Relaxed structures: TaNb2N3

In TaNb2N3, one Nb atom in 8 (site 2 of 2) was replaced by V or W. All runs used one cell of 24 atoms, in which the atoms and the lattice relaxed.

TaNb2N3 (Imm2), relaxed in r2SCAN+D3(BJ):
{"group": "Imm2", "cell": {"a": 2.937, "b": 17.223, "c": 5.088}, "sites": [["N", "2a", 0, 0, 0.3283], ["N", "2b", 0, 0.5, 0.3383], ["N", "4d", 0, 0.1662, 0.3308], ["N", "4d", 0, 0.3336, 0.3359], ["Nb", "4d", 0, 0.0831, 0.6676], ["Nb", "4d", 0, 0.2496, 0.6667], ["Ta", "4d", 0, 0.4164, 0.6657]]}

TaNb2N3 (Imm2), relaxed in HSE06:
{"group": "Imm2", "cell": {"a": 2.933, "b": 17.184, "c": 5.079}, "sites": [["N", "2a", 0, 0, 0.6709], ["N", "2b", 0, 0.5, 0.6625], ["N", "4d", 0, 0.1665, 0.6688], ["N", "4d", 0, 0.3334, 0.6645], ["Nb", "4d", 0, 0.0832, 0.3323], ["Nb", "4d", 0, 0.2496, 0.3333], ["Ta", "4d", 0, 0.4164, 0.3343]]}

V substituting for Nb (site 2 of 2) in TaNb2N3 (Imm2), 1 in 8, relaxed in r2SCAN:
24
Lattice="-2.9334 0.001 -5.0814 -2.9334 -0.001 5.0814 -1.4667 8.5816 2.539" pbc="T T T"
N -2.931 0.001 -3.411
Nb -2.934 1.431 -1.689
Nb -2.939 4.284 -1.698
N -4.397 0.001 -0.821
N -4.4 2.887 -0.817
N -1.467 2.863 -0.834
N -4.4 5.702 -0.847
Ta -1.467 1.44 0.842
Ta -4.4 1.465 0.842
V -4.4 4.296 0.846
Nb -4.4 7.124 0.85
Nb -1.467 4.298 0.853
N -2.936 0.006 1.667
N -5.854 2.881 1.674
N -2.947 2.882 1.673
N -5.852 5.696 1.697
N -2.948 5.695 1.697
N -2.937 8.576 1.715
Nb -2.933 1.433 3.393
Nb -2.928 4.283 3.384
Ta -5.867 7.144 3.381
Ta -2.934 7.141 3.381
N -4.401 5.722 4.22
Nb -4.4 7.147 5.931

V substituting for Nb (site 2 of 2) in TaNb2N3 (Imm2), 1 in 8, relaxed in PBEsol:
24
Lattice="-2.9173 0.0008 -5.0529 -2.9173 -0.0008 5.0529 -1.4586 8.5304 2.525" pbc="T T T"
N -2.915 0.001 -3.388
Nb -2.918 1.425 -1.68
Nb -2.922 4.258 -1.687
N -4.373 0.001 -0.82
N -1.459 2.846 -0.832
N -4.375 2.871 -0.811
N -4.375 5.663 -0.835
Ta -1.459 1.433 0.838
Ta -4.376 1.455 0.838
V -4.376 4.27 0.842
Nb -1.459 4.273 0.846
Nb -4.376 7.084 0.845
N -2.92 0.005 1.661
N -5.818 2.868 1.664
N -2.934 2.869 1.664
N -5.816 5.661 1.684
N -2.935 5.66 1.684
N -2.921 8.525 1.702
Nb -2.917 1.426 3.373
Nb -2.913 4.257 3.366
Ta -5.835 7.099 3.363
Ta -2.917 7.097 3.363
N -4.377 5.685 4.198
Nb -4.376 7.103 5.898

V substituting for Nb (site 2 of 2) in TaNb2N3 (Imm2), 1 in 8, relaxed in r2SCAN+D3(BJ):
24
Lattice="-2.9225 0.001 -5.0627 -2.9225 -0.001 5.0627 -1.4612 8.5562 2.5297" pbc="T T T"
N -2.92 0.001 -3.398
Nb -2.923 1.428 -1.683
Nb -2.928 4.271 -1.691
N -4.381 0 -0.818
N -4.383 2.88 -0.813
N -1.462 2.855 -0.832
N -4.383 5.683 -0.842
Ta -1.461 1.436 0.839
Ta -4.384 1.461 0.839
V -4.384 4.283 0.843
Nb -1.461 4.286 0.849
Nb -4.384 7.103 0.847
N -2.925 0.006 1.661
N -5.831 2.874 1.667
N -2.937 2.875 1.667
N -5.829 5.678 1.69
N -2.938 5.677 1.69
N -2.926 8.55 1.708
Nb -2.922 1.429 3.38
Nb -2.917 4.27 3.372
Ta -5.845 7.122 3.369
Ta -2.923 7.119 3.369
N -4.384 5.704 4.205
Nb -4.383 7.126 5.909

V substituting for Nb (site 2 of 2) in TaNb2N3 (Imm2), 1 in 8, relaxed in HSE06:
24
Lattice="-2.9181 0.0008 -5.0543 -2.9182 -0.0008 5.0543 -1.4591 8.5368 2.5258" pbc="T T T"
N -2.915 0.001 -3.388
Nb -2.919 1.424 -1.68
Nb -2.925 4.261 -1.689
N -4.374 0 -0.82
N -4.377 2.874 -0.82
N -1.46 2.851 -0.832
N -4.377 5.666 -0.843
Ta -1.459 1.433 0.838
Ta -4.377 1.461 0.838
V -4.377 4.274 0.842
Nb -1.459 4.277 0.85
Nb -4.377 7.084 0.846
N -2.921 0.006 1.662
N -5.826 2.872 1.669
N -2.928 2.873 1.668
N -5.825 5.664 1.688
N -2.929 5.663 1.688
N -2.922 8.531 1.702
Nb -2.918 1.425 3.374
Nb -2.911 4.26 3.365
Ta -5.837 7.106 3.363
Ta -2.918 7.103 3.363
N -4.378 5.686 4.2
Nb -4.377 7.11 5.901

W substituting for Nb (site 2 of 2) in TaNb2N3 (Imm2), 1 in 8, relaxed in r2SCAN:
24
Lattice="-2.9402 0.0003 -5.0939 -2.9403 -0.0003 5.0939 -1.4701 8.6204 2.5464" pbc="T T T"
N -2.939 0 -3.419
Nb -2.937 1.437 -1.691
Nb -2.941 4.304 -1.698
N -4.409 0 -0.824
N -4.411 2.896 -0.817
N -1.47 2.869 -0.836
N -4.411 5.73 -0.844
Ta -4.411 1.441 0.844
Ta -1.47 1.442 0.839
W -4.41 4.315 0.849
Nb -1.47 4.317 0.85
Nb -4.411 7.185 0.853
N -2.942 0.002 1.672
N -5.865 2.891 1.677
N -2.956 2.89 1.677
N -5.864 5.725 1.7
N -2.956 5.726 1.7
N -2.942 8.618 1.721
Nb -2.944 1.436 3.403
Nb -2.94 4.303 3.396
Ta -5.877 7.177 3.392
Ta -2.944 7.178 3.392
N -4.41 5.755 4.232
Nb -4.41 7.184 5.943

W substituting for Nb (site 2 of 2) in TaNb2N3 (Imm2), 1 in 8, relaxed in PBEsol:
24
Lattice="-2.9252 0.0003 -5.0671 -2.9251 -0.0003 5.0671 -1.4625 8.5688 2.5331" pbc="T T T"
N -2.924 0 -3.397
Nb -2.922 1.43 -1.683
Nb -2.925 4.278 -1.689
N -4.386 0 -0.824
N -4.388 2.877 -0.816
N -1.462 2.853 -0.834
N -4.388 5.695 -0.838
Ta -4.388 1.432 0.84
Ta -1.462 1.434 0.836
W -4.388 4.29 0.844
Nb -1.463 4.291 0.844
Nb -4.388 7.143 0.848
N -2.927 0.002 1.668
N -5.835 2.874 1.67
N -2.94 2.874 1.67
N -5.834 5.693 1.689
N -2.941 5.693 1.69
N -2.927 8.567 1.708
Nb -2.928 1.428 3.385
Nb -2.926 4.278 3.378
Ta -5.847 7.133 3.375
Ta -2.928 7.134 3.375
N -4.387 5.718 4.212
Nb -4.387 7.14 5.912

W substituting for Nb (site 2 of 2) in TaNb2N3 (Imm2), 1 in 8, relaxed in r2SCAN+D3(BJ):
24
Lattice="-2.9295 0.0003 -5.0757 -2.9299 -0.0003 5.0759 -1.4649 8.5949 2.5374" pbc="T T T"
N -2.928 0 -3.406
Nb -2.926 1.433 -1.685
Nb -2.93 4.291 -1.692
N -4.393 0 -0.821
N -4.395 2.887 -0.815
N -1.465 2.861 -0.833
N -4.395 5.713 -0.841
Ta -4.395 1.437 0.841
Ta -1.465 1.438 0.837
W -4.395 4.303 0.846
Nb -1.465 4.304 0.846
Nb -4.395 7.164 0.85
N -2.931 0.002 1.667
N -5.844 2.882 1.671
N -2.945 2.882 1.671
N -5.843 5.709 1.694
N -2.946 5.71 1.694
N -2.931 8.593 1.715
Nb -2.933 1.432 3.391
Nb -2.929 4.291 3.384
Ta -5.856 7.156 3.38
Ta -2.934 7.157 3.381
N -4.394 5.738 4.217
Nb -4.395 7.163 5.922

W substituting for Nb (site 2 of 2) in TaNb2N3 (Imm2), 1 in 8, relaxed in HSE06:
24
Lattice="-2.9256 0.0003 -5.068 -2.9258 -0.0003 5.0681 -1.4629 8.5751 2.5336" pbc="T T T"
N -2.924 0 -3.398
Nb -2.922 1.43 -1.682
Nb -2.927 4.281 -1.69
N -4.387 0 -0.824
N -4.389 2.881 -0.817
N -1.463 2.857 -0.834
N -4.389 5.696 -0.839
Ta -4.389 1.434 0.84
Ta -1.463 1.435 0.835
W -4.389 4.294 0.845
Nb -1.463 4.295 0.846
Nb -4.389 7.147 0.849
N -2.927 0.002 1.668
N -5.837 2.88 1.671
N -2.94 2.879 1.671
N -5.837 5.694 1.69
N -2.94 5.695 1.691
N -2.928 8.573 1.708
Nb -2.929 1.429 3.386
Nb -2.925 4.28 3.378
Ta -5.848 7.139 3.375
Ta -2.929 7.14 3.375
N -4.388 5.719 4.213
Nb -4.388 7.146 5.913
